Relaxed structures: Pb2CdSe3

In Pb2CdSe3, a fraction x of the Se atoms was replaced by Te. Every composition used one cell of 12 atoms with 6 of these sites, and the atoms and the lattice relaxed.

Pb2CdSe3 (Immm), relaxed in r2SCAN (our DFT code):
{"group": "Immm", "cell": {"a": 4.215, "b": 6.106, "c": 12.735}, "sites": [["Cd", "2c", 0, 0, 0.5], ["Pb", "4i", 0, 0, 0.1669], ["Se", "2b", 0, 0.5, 0.5], ["Se", "4j", 0, 0.5, 0.1497]]}

Pb2CdSe3 (Immm), relaxed in vdW-DF-C09 (SIESTA):
{"group": "Immm", "cell": {"a": 4.206, "b": 6.059, "c": 12.67}, "sites": [["Cd", "2c", 0, 0, 0.5], ["Pb", "4i", 0, 0, 0.1685], ["Se", "2b", 0, 0.5, 0.5], ["Se", "4j", 0, 0.5, 0.1491]]}

Pb4Cd2TeSe5 (C2), relaxed in PBEsol (our DFT code):
{"group": "C2", "cell": {"a": 7.434, "b": 12.668, "c": 7.427, "beta": 110.82}, "sites": [["Cd", "4c", 0.2415, 0.2449, 0.7428], ["Pb", "4c", 0.2399, 0.4182, 0.255], ["Pb", "4c", 0.2434, 0.5879, 0.7474], ["Se", "2a", 0, 0.2503, 0], ["Se", "2a", 0, 0.5961, 0], ["Se", "2b", 0, 0.0999, 0.5], ["Se", "2b", 0, 0.4016, 0.5], ["Se", "2b", 0, 0.7524, 0.5], ["Te", "2a", 0, 0.8977, 0]]}

Pb4Cd2TeSe5 (C2), relaxed in HSE06 (our DFT code):
{"group": "C2", "cell": {"a": 7.523, "b": 12.841, "c": 7.512, "beta": 111.01}, "sites": [["Cd", "4c", 0.241, 0.2457, 0.7408], ["Pb", "4c", 0.2387, 0.4171, 0.2539], ["Pb", "4c", 0.2433, 0.5891, 0.7485], ["Se", "2a", 0, 0.2511, 0], ["Se", "2a", 0, 0.5934, 0], ["Se", "2b", 0, 0.1019, 0.5], ["Se", "2b", 0, 0.4036, 0.5], ["Se", "2b", 0, 0.7504, 0.5], ["Te", "2a", 0, 0.8957, 0]]}

Pb4Cd2Te3Se3 (C2), unstable to distortion according to a learned potential, relaxed in PBEsol (our DFT code):
{"group": "C2", "cell": {"a": 7.568, "b": 12.904, "c": 7.55, "beta": 110.19}, "sites": [["Cd", "4c", 0.2419, 0.7492, 0.2538], ["Pb", "4c", 0.224, 0.9179, 0.7434], ["Pb", "4c", 0.2411, 0.0819, 0.2576], ["Se", "2a", 0, 0.9082, 0], ["Se", "2b", 0, 0.0975, 0.5], ["Se", "2b", 0, 0.7479, 0.5], ["Te", "2a", 0, 0.2535, 0], ["Te", "2a", 0, 0.5986, 0], ["Te", "2b", 0, 0.3967, 0.5]]}

Pb4Cd2Te3Se3 (C2), unstable to distortion according to a learned potential, relaxed in HSE06 (our DFT code):
{"group": "C2", "cell": {"a": 7.658, "b": 13.318, "c": 7.646, "beta": 110.31}, "sites": [["Cd", "4c", 0.2433, 0.7373, 0.2199], ["Pb", "4c", 0.2258, 0.4128, 0.248], ["Pb", "4c", 0.2371, 0.5793, 0.7476], ["Se", "2a", 0, 0.2592, 0], ["Se", "2a", 0, 0.593, 0], ["Se", "2b", 0, 0.4276, 0.5], ["Te", "2a", 0, 0.8959, 0], ["Te", "2b", 0, 0.1124, 0.5], ["Te", "2b", 0, 0.7535, 0.5]]}

Pb4Cd2Te3Se3 (C2), unstable to distortion according to a learned potential, relaxed in vdW-DF-C09 (SIESTA):
{"group": "C2", "cell": {"a": 7.601, "b": 13.007, "c": 7.588, "beta": 110.12}, "sites": [["Cd", "4c", 0.241, 0.7494, 0.2542], ["Pb", "4c", 0.2251, 0.9186, 0.7434], ["Pb", "4c", 0.2412, 0.0814, 0.2568], ["Se", "2a", 0, 0.9056, 0], ["Se", "2b", 0, 0.0996, 0.5], ["Se", "2b", 0, 0.7467, 0.5], ["Te", "2a", 0, 0.2542, 0], ["Te", "2a", 0, 0.5973, 0], ["Te", "2b", 0, 0.3979, 0.5]]}

Pb4Cd2Te5Se (C2/m), unstable to distortion according to a learned potential, relaxed in PBEsol (our DFT code):
{"group": "C2/m", "cell": {"a": 7.727, "b": 13.119, "c": 7.725, "beta": 110.73}, "sites": [["Cd", "4i", 0.2426, 0.5, 0.2488], ["Pb", "8j", 0.2402, 0.3371, 0.7411], ["Se", "2d", 0, 0.5, 0.5], ["Te", "2a", 0, 0, 0], ["Te", "4g", 0, 0.3439, 0], ["Te", "4h", 0, 0.1503, 0.5]]}

Pb4Cd2Te5Se (C2/m), unstable to distortion according to a learned potential, relaxed in HSE06 (our DFT code):
{"group": "C2/m", "cell": {"a": 7.826, "b": 13.292, "c": 7.821, "beta": 110.96}, "sites": [["Cd", "4i", 0.2445, 0.5, 0.2478], ["Pb", "8j", 0.2399, 0.3384, 0.7411], ["Se", "2d", 0, 0.5, 0.5], ["Te", "2a", 0, 0, 0], ["Te", "4g", 0, 0.3445, 0], ["Te", "4h", 0, 0.1507, 0.5]]}

Pb2CdTe3 (Immm), relaxed in r2SCAN (our DFT code):
{"group": "Immm", "cell": {"a": 4.497, "b": 6.464, "c": 13.471}, "sites": [["Cd", "2c", 0, 0, 0.5], ["Pb", "4i", 0, 0, 0.1679], ["Te", "2b", 0, 0.5, 0.5], ["Te", "4j", 0, 0.5, 0.1526]]}

Pb2CdTe3 (started in Immm), relaxed in PBEsol (our DFT code):
{"group": "C2/m", "cell": {"a": 7.758, "b": 13.262, "c": 4.443, "beta": 124.91}, "sites": [["Cd", "2b", 0, 0.5, 0], ["Pb", "4g", 0, 0.169, 0], ["Te", "2c", 0, 0, 0.5], ["Te", "4h", 0, 0.3477, 0.5]]}

Pb2CdTe3 (Immm), relaxed in HSE06 (our DFT code):
{"group": "Immm", "cell": {"a": 4.491, "b": 6.452, "c": 13.426}, "sites": [["Cd", "2c", 0, 0, 0.5], ["Pb", "4i", 0, 0, 0.1677], ["Te", "2b", 0, 0.5, 0.5], ["Te", "4j", 0, 0.5, 0.1525]]}

Pb2CdTe3 (started in Immm), relaxed in vdW-DF-C09 (SIESTA):
{"group": "C2/m", "cell": {"a": 7.794, "b": 13.364, "c": 4.469, "beta": 124.96}, "sites": [["Cd", "2b", 0, 0.5, 0], ["Pb", "4g", 0, 0.1696, 0], ["Te", "2c", 0, 0, 0.5], ["Te", "4h", 0, 0.3478, 0.5]]}
